Relaxed structures: In4N2AsSb

In In4N2AsSb, one As atom in 4 was replaced by P, S or Te. All runs used one cell of 32 atoms, in which the atoms and the lattice relaxed.

In4N2AsSb (Pmm2), relaxed in r2SCAN:
{"group": "Pmm2", "cell": {"a": 3.857, "b": 8.066, "c": 5.799}, "sites": [["As", "1d", 0.5, 0.5, 0.0041], ["In", "1a", 0, 0, 0.6539], ["In", "1b", 0, 0.5, 0.7085], ["In", "2h", 0.5, 0.2663, 0.3084], ["N", "2g", 0, 0.2594, 0.5035], ["Sb", "1c", 0.5, 0, 0.0098]]}

In4N2AsSb (Pmm2), relaxed in PBEsol:
{"group": "Pmm2", "cell": {"a": 3.814, "b": 8.047, "c": 5.805}, "sites": [["As", "1d", 0.5, 0.5, 0.0053], ["In", "1a", 0, 0, 0.6521], ["In", "1b", 0, 0.5, 0.7068], ["In", "2h", 0.5, 0.2662, 0.308], ["N", "2g", 0, 0.2598, 0.5043], ["Sb", "1c", 0.5, 0, 0.0112]]}

P substituting for As in In4N2AsSb (Pmm2), 1 in 4, relaxed in r2SCAN:
{"group": "Fmm2", "cell": {"a": 15.395, "b": 16.109, "c": 11.563}, "sites": [["As", "4a", 0, 0, 0.8728], ["As", "8d", 0.2499, 0, 0.373], ["In", "8c", 0, 0.1145, 0.2248], ["In", "8c", 0, 0.1168, 0.7202], ["In", "8d", 0.1226, 0, 0.5171], ["In", "8d", 0.1249, 0, 0.0213], ["In", "16e", 0.1247, 0.2492, 0.0489], ["In", "16e", 0.2492, 0.1166, 0.7201], ["N", "16e", 0.1244, 0.12, 0.6216], ["N", "16e", 0.1244, 0.1196, 0.1247], ["P", "4a", 0, 0, 0.373], ["Sb", "8b", 0.25, 0.25, 0.37], ["Sb", "8c", 0, 0.2499, 0.37]]}

P substituting for As in In4N2AsSb (Pmm2), 1 in 4, relaxed in PBEsol:
{"group": "Fmm2", "cell": {"a": 15.258, "b": 16.065, "c": 11.55}, "sites": [["As", "4a", 0, 0, 0.8724], ["As", "8d", 0.2499, 0, 0.8727], ["In", "8c", 0, 0.1144, 0.2252], ["In", "8c", 0, 0.1167, 0.7202], ["In", "8d", 0.1225, 0, 0.5172], ["In", "8d", 0.1248, 0, 0.0219], ["In", "16e", 0.1246, 0.2491, 0.0497], ["In", "16e", 0.2492, 0.1165, 0.7202], ["N", "16e", 0.1244, 0.1194, 0.1246], ["N", "16e", 0.1244, 0.1198, 0.6211], ["P", "4a", 0, 0, 0.3727], ["Sb", "8b", 0.25, 0.25, 0.3694], ["Sb", "8c", 0, 0.25, 0.8694]]}

S substituting for As in In4N2AsSb (Pmm2), 1 in 4, relaxed in r2SCAN:
{"group": "Fmm2", "cell": {"a": 15.309, "b": 16.101, "c": 11.673}, "sites": [["As", "4a", 0, 0, 0.8724], ["As", "8d", 0.2456, 0, 0.3728], ["In", "8c", 0, 0.1161, 0.2176], ["In", "8c", 0, 0.1187, 0.7231], ["In", "8d", 0.1236, 0, 0.5247], ["In", "8d", 0.1266, 0, 0.0187], ["In", "16e", 0.126, 0.2498, 0.049], ["In", "16e", 0.2499, 0.1167, 0.7205], ["N", "16e", 0.1238, 0.1196, 0.6229], ["N", "16e", 0.1246, 0.1182, 0.123], ["S", "4a", 0, 0, 0.3715], ["Sb", "8b", 0.25, 0.25, 0.3692], ["Sb", "8c", 0, 0.2464, 0.3713]]}

S substituting for As in In4N2AsSb (Pmm2), 1 in 4, relaxed in PBEsol:
{"group": "Fmm2", "cell": {"a": 15.148, "b": 16.065, "c": 11.662}, "sites": [["As", "4a", 0, 0, 0.8718], ["As", "8d", 0.2455, 0, 0.3723], ["In", "8c", 0, 0.116, 0.2184], ["In", "8c", 0, 0.1187, 0.7232], ["In", "8d", 0.1233, 0, 0.5246], ["In", "8d", 0.1266, 0, 0.0191], ["In", "16e", 0.1261, 0.2496, 0.0505], ["In", "16e", 0.2498, 0.1166, 0.7205], ["N", "16e", 0.1237, 0.1195, 0.6223], ["N", "16e", 0.1247, 0.1179, 0.1226], ["S", "4a", 0, 0, 0.3706], ["Sb", "8b", 0.25, 0.25, 0.3684], ["Sb", "8c", 0, 0.2466, 0.3709]]}

Te substituting for As in In4N2AsSb (Pmm2), 1 in 4, relaxed in r2SCAN:
{"group": "Fmm2", "cell": {"a": 15.616, "b": 16.165, "c": 11.664}, "sites": [["As", "4a", 0, 0, 0.8737], ["As", "8d", 0.2476, 0, 0.3735], ["In", "8c", 0, 0.1185, 0.724], ["In", "8c", 0, 0.1256, 0.2052], ["In", "8d", 0.1261, 0, 0.0179], ["In", "8d", 0.1331, 0, 0.5353], ["In", "16e", 0.1262, 0.2475, 0.5444], ["In", "16e", 0.2476, 0.118, 0.2223], ["N", "16e", 0.1258, 0.1208, 0.6281], ["N", "16e", 0.1261, 0.1211, 0.1194], ["Sb", "8b", 0.25, 0.25, 0.371], ["Sb", "8c", 0, 0.2479, 0.3716], ["Te", "4a", 0, 0, 0.3728]]}

Te substituting for As in In4N2AsSb (Pmm2), 1 in 4, relaxed in PBEsol:
{"group": "Fmm2", "cell": {"a": 15.301, "b": 16.162, "c": 11.742}, "sites": [["As", "4a", 0, 0, 0.8729], ["As", "8d", 0.247, 0, 0.3727], ["In", "8c", 0, 0.118, 0.7246], ["In", "8c", 0, 0.1251, 0.2054], ["In", "8d", 0.1265, 0, 0.0183], ["In", "8d", 0.1326, 0, 0.5356], ["In", "16e", 0.1261, 0.2475, 0.5479], ["In", "16e", 0.2477, 0.1173, 0.2226], ["N", "16e", 0.1256, 0.1204, 0.6274], ["N", "16e", 0.1266, 0.1206, 0.1182], ["Sb", "8b", 0.25, 0.25, 0.3694], ["Sb", "8c", 0, 0.2479, 0.3699], ["Te", "4a", 0, 0, 0.3708]]}
